Relaxed structures: NaCrSi2O6

One point defect at a time was put into NaCrSi2O6: Na vacancy; Na-on-Cr antisite. The perfect cell has 40 atoms. Its lattice was held, and the atoms relaxed.

NaCrSi2O6 (C2/c), spin-polarized, relaxed in r2SCAN:
{"group": "C2/c", "cell": {"a": 9.589, "b": 8.708, "c": 5.278, "beta": 107.69}, "sites": [["Cr", "4e", 0, 0.4077, 0.25], ["Na", "4e", 0, 0.2008, 0.75], ["O", "8f", 0.1139, 0.4201, 0.6373], ["O", "8f", 0.1393, 0.2592, 0.1953], ["O", "8f", 0.1466, 0.0093, 0.4897], ["Si", "8f", 0.2072, 0.0916, 0.2652]]}

NaCrSi2O6 (C2/c), spin-polarized, relaxed in PBEsol:
{"group": "C2/c", "cell": {"a": 9.595, "b": 8.699, "c": 5.28, "beta": 107.69}, "sites": [["Cr", "4e", 0, 0.4083, 0.25], ["Na", "4e", 0, 0.2009, 0.75], ["O", "8f", 0.1124, 0.4203, 0.6356], ["O", "8f", 0.1397, 0.2609, 0.1982], ["O", "8f", 0.146, 0.009, 0.4924], ["Si", "8f", 0.2079, 0.0923, 0.269]]}

A neutral Na vacancy in NaCrSi2O6 (C2/c), 40-atom cell, spin-polarized, relaxed in r2SCAN:
{"group": "C2", "cell": {"a": 11.911, "b": 8.708, "c": 9.589, "beta": 122.4}, "sites": [["Cr", "2a", 0, 0.9674, 0], ["Cr", "2b", 0, 0.4673, 0.5], ["Cr", "4c", 0.2465, 0.7787, 0.2446], ["Na", "2b", 0, 0.0769, 0.5], ["Na", "4c", 0.2491, 0.1739, 0.247], ["O", "4c", 0.025, 0.1165, 0.1623], ["O", "4c", 0.0253, 0.6158, 0.6647], ["O", "4c", 0.0586, 0.2969, 0.6727], ["O", "4c", 0.0598, 0.8021, 0.1723], ["O", "4c", 0.1187, 0.8679, 0.4716], ["O", "4c", 0.1208, 0.3657, 0.976], ["O", "4c", 0.1302, 0.8828, 0.7773], ["O", "4c", 0.1326, 0.3775, 0.2814], ["O", "4c", 0.1931, 0.9537, 0.0782], ["O", "4c", 0.1938, 0.4529, 0.5816], ["O", "4c", 0.2257, 0.133, 0.5873], ["O", "4c", 0.2308, 0.6382, 0.087], ["Si", "4c", 0.0079, 0.7833, 0.2996], ["Si", "4c", 0.0088, 0.2858, 0.8039], ["Si", "4c", 0.2417, 0.4651, 0.4496], ["Si", "4c", 0.2439, 0.9665, 0.9488]]}

A neutral Na vacancy in NaCrSi2O6 (C2/c), 40-atom cell, spin-polarized, relaxed in PBEsol:
{"group": "C2", "cell": {"a": 11.916, "b": 8.699, "c": 9.595, "beta": 122.4}, "sites": [["Cr", "2a", 0, 0.9663, 0], ["Cr", "2b", 0, 0.4668, 0.5], ["Cr", "4c", 0.2469, 0.7797, 0.245], ["Na", "2b", 0, 0.0769, 0.5], ["Na", "4c", 0.2491, 0.1738, 0.2466], ["O", "4c", 0.0234, 0.6139, 0.6628], ["O", "4c", 0.0236, 0.1147, 0.1606], ["O", "4c", 0.0589, 0.2975, 0.6717], ["O", "4c", 0.0603, 0.8021, 0.171], ["O", "4c", 0.1198, 0.8687, 0.4729], ["O", "4c", 0.1217, 0.3666, 0.9777], ["O", "4c", 0.1291, 0.8817, 0.7757], ["O", "4c", 0.1316, 0.3764, 0.2797], ["O", "4c", 0.1923, 0.9534, 0.0788], ["O", "4c", 0.1928, 0.4531, 0.582], ["O", "4c", 0.2275, 0.1348, 0.5888], ["O", "4c", 0.2333, 0.6401, 0.0883], ["Si", "4c", 0.0099, 0.7825, 0.3005], ["Si", "4c", 0.0108, 0.285, 0.8053], ["Si", "4c", 0.2397, 0.4657, 0.4483], ["Si", "4c", 0.2421, 0.9673, 0.9476]]}

A neutral Na-on-Cr antisite in NaCrSi2O6 (C2/c), 40-atom cell, spin-polarized, relaxed in r2SCAN:
40
Lattice="3.1992 -4.354 5.0234 3.1992 4.354 5.0234 -6.3895 4.354 5.0393" pbc="T T T"
O 0.582 -0.067 2.469
O 0.181 2.292 3.426
Si 0.747 0.837 3.829
O -2.588 2.225 4.016
O 2.209 -2.062 4.125
O 2.301 0.71 4.341
O -0.176 0.204 5.01
O 1.808 4.287 5.082
O -0.669 3.491 5.581
Si 0.837 3.556 6.181
Na 2.796 -2.584 6.287
Si 0.003 -0.765 6.342
Cr 2.794 0.843 6.287
Na -2 1.735 6.295
Na -2 5.206 6.295
Si -4.837 3.556 6.41
O 1.443 2.12 6.558
O 1.56 -0.57 6.913
O -3.33 3.491 7.01
O -1.012 -0.109 7.458
O 0.896 4.37 7.598
O 3.288 0.71 8.233
O -1.567 4.988 8.445
O -1.411 2.226 8.574
Si 4.842 0.837 8.746
Na -2.768 6.941 8.729
Cr 1.996 -0.802 8.804
Cr -2.796 3.552 8.809
Si 0.014 5.11 8.758
Si -0.815 0.756 8.856
Na 1.968 2.587 8.885
O 0.766 0.634 9.169
O -1.697 0.016 10.016
O 0.211 4.245 10.156
O -2.36 3.783 10.701
O 2.925 2.111 10.971
O -2.243 6.474 11.056
Si -0.804 3.589 11.272
O -0.527 2.11 11.666
O -0.624 4.558 12.604

A neutral Na-on-Cr antisite in NaCrSi2O6 (C2/c), 40-atom cell, spin-polarized, relaxed in PBEsol:
40
Lattice="3.2011 -4.3495 5.0248 3.2011 4.3495 5.0248 -6.3938 4.3495 5.041" pbc="T T T"
O 0.57 -0.071 2.484
O 0.193 2.303 3.429
Si 0.748 0.843 3.844
O -2.574 2.229 3.996
O 2.198 -2.047 4.125
O 2.313 0.704 4.362
O -0.19 0.211 5.022
O 1.821 4.278 5.07
O -0.677 3.487 5.58
Si 0.837 3.55 6.165
Na 2.797 -2.576 6.289
Cr 2.796 0.844 6.289
Na -2.001 1.735 6.297
Na -2.001 5.208 6.297
Si 0.009 -0.766 6.355
Si -4.839 3.55 6.43
O 1.462 2.104 6.537
O 1.577 -0.547 6.912
O -3.326 3.487 7.014
O -1.023 -0.112 7.466
O 0.91 4.342 7.6
O 3.279 0.704 8.216
O -1.573 4.993 8.446
O -1.428 2.229 8.598
Si 4.845 0.843 8.734
Si 0.014 5.103 8.747
Na -2.779 6.935 8.724
Cr 1.998 -0.803 8.802
Cr -2.8 3.547 8.817
Si -0.815 0.753 8.872
Na 1.978 2.585 8.896
O 0.772 0.644 9.173
O -1.712 -0.007 10.02
O 0.222 4.237 10.153
O -2.378 3.802 10.707
O 2.954 2.092 10.983
O -2.264 6.453 11.083
Si -0.811 3.583 11.265
O -0.556 2.092 11.661
O -0.612 4.561 12.597
